Relaxed structures: SnO

Sheets with different numbers of (010) layers were taken from layered SnO, stacked as in the bulk. Each sheet stands free in vacuum, and its atoms and in-plane lattice relaxed.

A sheet of SnO (Pmn21), 4 layers, relaxed in PBE+D3(BJ) (GPAW):
16
Lattice="3.338 0 0 0 3.9498 0 0 0 32.8643" pbc="T T F"
Sn 0 2.074 6.565
O 1.669 0.886 7.243
O 0 2.864 8.552
Sn 1.669 0.094 9.237
Sn 0 2.071 12.256
O 1.669 0.894 12.942
O 0 2.87 14.244
Sn 1.669 0.096 14.93
Sn 0 2.071 17.934
O 1.669 0.895 18.62
O 0 2.869 19.922
Sn 1.669 0.097 20.608
Sn 0 2.069 23.628
O 1.669 0.889 24.313
O 0 2.86 25.621
Sn 1.669 0.099 26.299
